Trigonal In6GaTe6Se from first principles

The starting structure is that of InTe (Fm-3m), with 1/7 of the In replaced by Ga and 1/7 of the Te replaced by Se in one ordered arrangement.

Method
We optimised the atoms and lattice with plane-wave PBEsol in VASP, keeping the symmetry. For comparison we relaxed it with the machine-learned potential PET-MAD-S 1.6.

Computing times, on virtual CPUs of a shared server
Method | k-points | One run
PBEsol (VASP) | 9×9×9 | 4.9 min on 16 CPUs
PET-MAD-S 1.6 | n/a | under 1 s on 1 CPU
One run is the wall time to compute the 14-atom cell from scratch, at fixed geometry with those k-points, plus any analysis of its bands, orbitals and charges, which differs between methods.

The density of states is a broadened average over interpolated bands, and can be 20% or more from the value at the Fermi level itself. The k-mesh alone can make changes of about 3% in the density of states, so its trend here is hardly resolved.

Structure
The crystal is trigonal (R3m). Its primitive cell in extended XYZ format, in Å:
14
Lattice="2.1448 -3.7149 0 -2.1448 -3.7149 0 0 2.4766 -24.5341" pbc="T T T"
Ga 0 0 -21.232
Se 0 -2.477 -22.704
In 0 -4.953 -24.174
In 0 -2.477 -17.817
In 0 -4.953 -14.179
In 0 0 -10.543
In 0 -2.477 -6.909
In 0 -4.953 -3.277
Te 0 -4.953 -19.524
Te 0 0 -15.959
Te 0 -2.477 -12.364
Te 0 -4.953 -8.724
Te 0 0 -5.086
Te 0 -2.477 -1.513

Properties
Property | PBEsol | PET-MAD-S 1.6
Formation energy (eV/atom) | −0.292 | −0.395
Volume per atom (Å³) | 27.93 | 29.02
Bulk modulus (GPa) | n/a | 38
Density of states within 0.4 eV of E_F (states/eV per atom) | 0.40 | n/a

It has no band gap in PBEsol, and the states at the Fermi level are mainly Te p and In s.

Stability
At 0 K, PET-MAD-S 1.6 finds no imaginary vibration in a supercell of 56 atoms.